Computed properties of Sc2TaRu3Si3 (Amm2)

This crystal was modelled from Sc2TiRu3Si3 (Amm2) by replacing Ti by Ta.

How was it computed?
We optimised the atoms and lattice with plane-wave r2SCAN in our DFT code, keeping the symmetry. For comparison we relaxed it with the hybrid HSE06 (our DFT code) and PBEsol (our DFT code).

Computing times, on virtual CPUs of a shared AMD EPYC server
Method | k-points | One run
r2SCAN (our DFT code) | 9×5×5 | 82 s on 1 CPU
PBEsol (our DFT code) | 9×5×5 | 49 s on 1 CPU
mBEEF (VASP) | 9×5×5 | not given
LAK (VASP) | 9×5×5 | not given
HSE06 (our DFT code) | 9×5×5 | 3 min on 4 CPUs
PBEsol+DMFT (w2dynamics) | 10×6×6 | not given
One run is the wall time to compute the 9-atom cell from scratch, at fixed geometry with those k-points, plus any analysis of its bands, orbitals and charges, which differs between methods. DMFT's k-points and times are for primitive cells, which can have fewer atoms, and one run covers its bands and all the iterations of its loop.

HSE06 tends to make a metal's bands too wide and its moments too large, so a GGA is often nearer to measurement. The density of states is a broadened average over interpolated bands, and can be 20% or more from the value at the Fermi level itself.

Where are the atoms?
The crystal is orthorhombic (Amm2). Its primitive cell in fractional coordinates:
a, b, c = 3.513, 6.662, 6.662 Å; α, β, γ = 119.32°, 90°, 90°
Si 0 0.7892 0.7892
Si 0.5 0.4636 0.1339
Si 0.5 0.1339 0.4636
Sc 0 0.2056 0.7999
Sc 0 0.7999 0.2056
Ta 0 0.383 0.383
Ru 0.5 0.0458 0.0458
Ru 0.5 0.7899 0.5446
Ru 0.5 0.5446 0.7899

What is known of its stability?
At 0 K, PBEsol finds an imaginary vibration in a supercell of 144 atoms, which may only come from too few k-points.

What does the calculation predict?
Property | Method and value
Formation energy (eV/atom) | r2SCAN gives −0.891, HSE06 gives −0.993, PBEsol gives −0.876
Volume per atom (Å³) | r2SCAN gives 15.11, HSE06 gives 14.96, PBEsol gives 14.87
Bulk modulus (GPa) | PBEsol gives 199
Density of states at E_F (states/eV per atom) | r2SCAN gives 0.38, HSE06 gives 0.29, PBEsol gives 0.42
Shear modulus (GPa) | PBEsol gives 106
Debye temperature from elasticity (K) | PBEsol gives 485

It has no band gap in r2SCAN. It has none in HSE06 either. Dynamical mean-field theory (PBEsol+DMFT in w2dynamics; U = 4.7 eV and J = 0.62 eV on Ru d) describes the paramagnet at 600 K. Such results depend on U and J. The paramagnet is a Fermi liquid. It has a mass enhancement of 1.1 and no large unscreened d moment.